Crystal record: Ni3Co4Ga (P4/mmm)

This crystal was derived from Fe3Co4Ga (P4/mmm) by replacing Fe by Ni.

How was it computed?
We optimised the atoms and lattice with plane-wave PBEsol in VASP, keeping the symmetry. We then ran r2SCAN+SOC (VASP) on the result.

Computing times, on virtual CPUs of a shared Intel Xeon server
Method | k-points | One run
PBEsol (VASP) | 10×10×7 | not given
r2SCAN+SOC (VASP) | 10×10×7 | not given
r2SCAN (GPAW) | 10×10×7 | 21 min on 8 CPUs
PBEsol+DMFT (w2dynamics) | 14×14×6 | not given
One run is the wall time to compute the 8-atom cell from scratch, at fixed geometry with those k-points, plus any analysis of its bands, orbitals and charges, which differs between methods. DMFT's k-points and times are for primitive cells, which can have fewer atoms, and one run covers its bands and all the iterations of its loop.

The cell's proportions changed by 47% as it relaxed. The anisotropy is the energy with the spins across an axis, as a mean over such directions, less that with them along it. Here that axis is the crystal's main axis of symmetry. It is the spin-orbit part alone, with no dipolar or shape energy, for a perfectly ordered crystal at 0 K, from the magnetic force theorem on a finer k-mesh than the one listed (in the first method, 19×19×9). In tests on 17 metals, PBEsol gave the measured sign for 16, but came within a factor of two for only 10. Bulk Ni3Co4Ga was computed with parallel spins. At its relaxed geometry under PBEsol, the lower of two antiparallel starts ends about 20 meV per magnetic atom higher, and no other order was tried.

What does the calculation predict?
Property | PBEsol | r2SCAN+SOC
Formation energy (eV/atom) | −0.068 | n/a
Spin moment per atom (μB) | 0.94 | 1.09
Volume per atom (Å³) | 10.71 | n/a
Magnetocrystalline anisotropy (positive for an easy axis), in meV/atom | 0.119 | n/a

It has no band gap in PBEsol, and the states at the Fermi level are mainly Co d and Ni d. Dynamical mean-field theory (PBEsol+DMFT in w2dynamics; U = 7.3 eV and J = 0.88 eV on Co d; U = 8.5 eV and J = 0.93 eV on Ni d) describes the paramagnet at 600 K. Such results depend on U and J. The paramagnet is a Fermi liquid. It has a mass enhancement of 2.3 and unscreened d moments of up to 0.9 μB.

What is known of its stability?
At 0 K, the machine-learned potential MACE-MPA-0 finds no imaginary vibration in a supercell of 32 atoms.

Where are the atoms?
The crystal is tetragonal (P4/mmm). Its primitive cell in JSON:
{"lattice_angstrom": [[3.4538, 0.0, 0.0], [0.0, 3.4538, 0.0], [0.0, 0.0, 7.1858]], "species": ["Ni", "Ni", "Ni", "Co", "Co", "Co", "Co", "Ga"], "fractional": [[0.0, 0.0, 0.0], [0.0, 0.0, 0.5], [0.5, 0.5, 0.0], [0.0, 0.5, 0.2421], [0.0, 0.5, 0.7579], [0.5, 0.0, 0.2421], [0.5, 0.0, 0.7579], [0.5, 0.5, 0.5]]}